Relaxed structures: MnPd2

In MnPd2, every Pd atom was replaced by Ni, Ag, Pt or Au. Each began in the structure of MnPd2, and the atoms and the lattice relaxed within its symmetry.

MnPd2 (C2/m), spin-polarized, relaxed in PBEsol (VASP):
{"group": "C2/m", "cell": {"a": 8.445, "b": 3.885, "c": 5.406, "beta": 106.16}, "sites": [["Mn", "4i", 0.1634, 0.5, 0.8275], ["Pd", "2a", 0, 0, 0], ["Pd", "2c", 0, 0, 0.5], ["Pd", "4i", 0.1691, 0.5, 0.3253]]}

MnPd2 (C2/m), spin-polarized, relaxed in optPBE-vdW (VASP):
{"group": "C2/m", "cell": {"a": 8.566, "b": 3.985, "c": 5.514, "beta": 105.24}, "sites": [["Mn", "4i", 0.162, 0.5, 0.8243], ["Pd", "2a", 0, 0, 0], ["Pd", "2c", 0, 0, 0.5], ["Pd", "4i", 0.1696, 0.5, 0.3226]]}

MnNi2 (started in Cm), spin-polarized, relaxed in PBEsol (VASP):
{"group": "C2/m", "cell": {"a": 7.876, "b": 3.493, "c": 4.973, "beta": 108.76}, "sites": [["Mn", "4i", 0.1666, 0.5, 0.3346], ["Ni", "2a", 0, 0, 0], ["Ni", "2c", 0, 0, 0.5], ["Ni", "4i", 0.1669, 0.5, 0.8367]]}

MnNi2 (started in Cm), spin-polarized, relaxed in optPBE-vdW (VASP):
{"group": "C2/m", "cell": {"a": 8.014, "b": 3.574, "c": 5.067, "beta": 108.45}, "sites": [["Mn", "4i", 0.1654, 0.5, 0.8326], ["Ni", "2a", 0, 0, 0], ["Ni", "2c", 0, 0, 0.5], ["Ni", "4i", 0.1673, 0.5, 0.3366]]}

MnAg2 (C2/m), spin-polarized, relaxed in optPBE-vdW (VASP):
{"group": "C2/m", "cell": {"a": 9.226, "b": 3.996, "c": 5.835, "beta": 108.31}, "sites": [["Ag", "2a", 0, 0, 0], ["Ag", "2c", 0, 0, 0.5], ["Ag", "4i", 0.1668, 0.5, 0.3302], ["Mn", "4i", 0.1736, 0.5, 0.845]]}

MnPt2 (C2/m), spin-polarized, relaxed in r2SCAN (VASP):
{"group": "C2/m", "cell": {"a": 8.716, "b": 3.934, "c": 5.504, "beta": 107.52}, "sites": [["Mn", "4i", 0.1617, 0.5, 0.8246], ["Pt", "2a", 0, 0, 0], ["Pt", "2c", 0, 0, 0.5], ["Pt", "4i", 0.1703, 0.5, 0.3261]]}

MnPt2 (C2/m), spin-polarized, relaxed in PBEsol (VASP):
{"group": "C2/m", "cell": {"a": 8.602, "b": 3.861, "c": 5.44, "beta": 107.88}, "sites": [["Mn", "4i", 0.1651, 0.5, 0.3311], ["Pt", "2a", 0, 0, 0], ["Pt", "2c", 0, 0, 0.5], ["Pt", "4i", 0.1696, 0.5, 0.8262]]}

MnPt2 (C2/m), spin-polarized, relaxed in optPBE-vdW (VASP):
{"group": "C2/m", "cell": {"a": 8.765, "b": 3.939, "c": 5.542, "beta": 107.59}, "sites": [["Mn", "4i", 0.1637, 0.5, 0.3283], ["Pt", "2a", 0, 0, 0], ["Pt", "2c", 0, 0, 0.5], ["Pt", "4i", 0.1703, 0.5, 0.8244]]}

MnAu2 (C2/m), spin-polarized, relaxed in r2SCAN (VASP):
{"group": "C2/m", "cell": {"a": 8.977, "b": 4.073, "c": 5.76, "beta": 105.53}, "sites": [["Au", "2a", 0, 0, 0], ["Au", "2c", 0, 0, 0.5], ["Au", "4i", 0.1726, 0.5, 0.3145], ["Mn", "4i", 0.1603, 0.5, 0.8212]]}

MnAu2 (C2/m), spin-polarized, relaxed in PBEsol (VASP):
{"group": "C2/m", "cell": {"a": 8.86, "b": 4.004, "c": 5.644, "beta": 106.1}, "sites": [["Au", "2a", 0, 0, 0], ["Au", "2c", 0, 0, 0.5], ["Au", "4i", 0.1702, 0.5, 0.8198], ["Mn", "4i", 0.1667, 0.5, 0.3312]]}

MnAu2 (C2/m), spin-polarized, relaxed in optPBE-vdW (VASP):
{"group": "C2/m", "cell": {"a": 9.003, "b": 4.101, "c": 5.791, "beta": 105.0}, "sites": [["Au", "2a", 0, 0, 0], ["Au", "2c", 0, 0, 0.5], ["Au", "4i", 0.1716, 0.5, 0.8152], ["Mn", "4i", 0.1641, 0.5, 0.3275]]}

MnAu2 (C2/m), held on the lattice of MnPd2, spin-polarized, relaxed in r2SCAN (VASP):
{"group": "C2/m", "cell": {"a": 8.471, "b": 3.993, "c": 5.473, "beta": 104.45}, "sites": [["Au", "2a", 0, 0, 0], ["Au", "2c", 0, 0, 0.5], ["Au", "4i", 0.1691, 0.5, 0.3182], ["Mn", "4i", 0.1651, 0.5, 0.8264]]}

MnAu2 (C2/m), held on the lattice of MnPd2, spin-polarized, relaxed in PBEsol (VASP):
{"group": "C2/m", "cell": {"a": 8.445, "b": 3.886, "c": 5.407, "beta": 106.15}, "sites": [["Au", "2a", 0, 0, 0], ["Au", "2c", 0, 0, 0.5], ["Au", "4i", 0.1681, 0.5, 0.8225], ["Mn", "4i", 0.1701, 0.5, 0.3371]]}

MnAu2 (C2/m), held on the lattice of MnPd2, spin-polarized, relaxed in optPBE-vdW (VASP):
{"group": "C2/m", "cell": {"a": 8.566, "b": 3.984, "c": 5.514, "beta": 105.26}, "sites": [["Au", "2a", 0, 0, 0], ["Au", "2c", 0, 0, 0.5], ["Au", "4i", 0.1686, 0.5, 0.8201], ["Mn", "4i", 0.1687, 0.5, 0.334]]}
